Orthorhombic ZrNb4N5 from first principles

The starting structure is that of NbN (Fm-3m), with 1/5 of the Nb replaced by Zr in one ordered arrangement.

Structure relaxed by PBEsol in the program VASP. Relaxed separately: the machine-learned potential PET-MAD-S 1.6.

Computing times, on virtual CPUs of a shared server
Method | k-points | One run
PBEsol (VASP) | 10×10×10 | 3.9 min on 8 CPUs
PET-MAD-S 1.6 | n/a | under 1 s on 1 CPU
One run is the wall time to compute the 10-atom cell from scratch, at fixed geometry with those k-points, plus any analysis of its bands, orbitals and charges, which differs between methods.

A machine-learned potential finds that this structure, once disturbed, distorts and gains at least 28 meV per atom. The density of states is a broadened average over interpolated bands, and can be 20% or more from the value at the Fermi level itself.

Method | Formation energy (eV/atom) | Volume per atom (Å³) | Density of states at E_F (states/eV per atom)
PBEsol | −1.373 | 10.76 | 0.36
PET-MAD-S 1.6 | −1.300 | 11.11 | n/a

It has no band gap in PBEsol, and the states at the Fermi level are mainly Nb d.

At 0 K, PET-MAD-S 1.6 finds it unstable, with imaginary vibration at the zone centre (down to 118i cm⁻¹).

The crystal is orthorhombic (Immm). Its primitive cell in extended XYZ format, in Å:
10
Lattice="-3.1131 0 0 0 4.3823 0 1.5566 -2.1912 -7.8875" pbc="T T T"
N 0 0 -3.25
N 0 0 0
N -1.557 2.191 -4.637
N -1.557 2.191 -1.563
N 0 0 -6.324
Zr 0 2.191 0
Nb -1.557 0 -4.825
Nb -1.557 0 -1.679
Nb 0 2.191 -6.209
Nb 0 2.191 -3.062